Computed properties of NbCoSn (P-62m)

This crystal was derived from ZrCoSn (P-62m) by replacing Zr by Nb.

How was it computed?
We optimised the atoms and lattice with plane-wave r2SCAN in VASP, keeping the symmetry. For comparison we relaxed it with PBEsol (VASP) and the machine-learned potential PET-OMat-S.

Computing times, on virtual CPUs of a shared AMD EPYC server
Method | k-points | One run
r2SCAN (VASP) | 5×5×9 | 3.5 min on 4 CPUs
PBEsol (VASP) | 5×5×9 | 1.7 min on 2 CPUs
PET-OMat-S | n/a | under 1 s on 1 CPU
One run is the wall time to compute the 9-atom cell from scratch, at fixed geometry with those k-points, plus any analysis of its bands, orbitals and charges, which differs between methods.

A machine-learned potential finds that this structure, once disturbed, distorts and gains at least 52 meV per atom. The properties listed below are for a state with no moment on Co. The density of states is a broadened average over interpolated bands, and can be 20% or more from the value at the Fermi level itself. A review of the runs doubts the density of states, as the average over energy may be far from the value at the Fermi level itself, and can even change the other way.

Where are the atoms?
data_NbCoSn
_symmetry_space_group_name_H-M 'P-62m'
_symmetry_Int_Tables_number 189
_cell_length_a 6.724
_cell_length_b 6.724
_cell_length_c 3.728
_cell_angle_alpha 90
_cell_angle_beta 90
_cell_angle_gamma 120
loop_
_atom_site_label
_atom_site_fract_x
_atom_site_fract_y
_atom_site_fract_z
Co1 0 0 0
Co2 0.3333 0.6667 0.5
Nb1 0 0.6023 0
Sn1 0 0.2684 0.5

What is known of its stability?
At 0 K, PET-OMat-S finds it unstable, with imaginary vibration at the zone centre (down to 93i cm⁻¹).

What does the calculation predict?
Property | Method and value
Formation energy (eV/atom) | r2SCAN gives −0.018, PBEsol gives −0.143, PET-OMat-S gives −0.082
Volume per atom (Å³) | r2SCAN gives 16.22, PBEsol gives 15.90, PET-OMat-S gives 16.56
Bulk modulus (GPa) | PET-OMat-S gives 160
Density of states at E_F (states/eV per atom) | r2SCAN gives 0.72, PBEsol gives 0.91

It has no band gap in r2SCAN, and the states at the Fermi level are mainly Co d and Nb d.

What has been measured?
A sample of this composition has been made, with a cell that fits F-43m (quoted by Tian et al., 2020).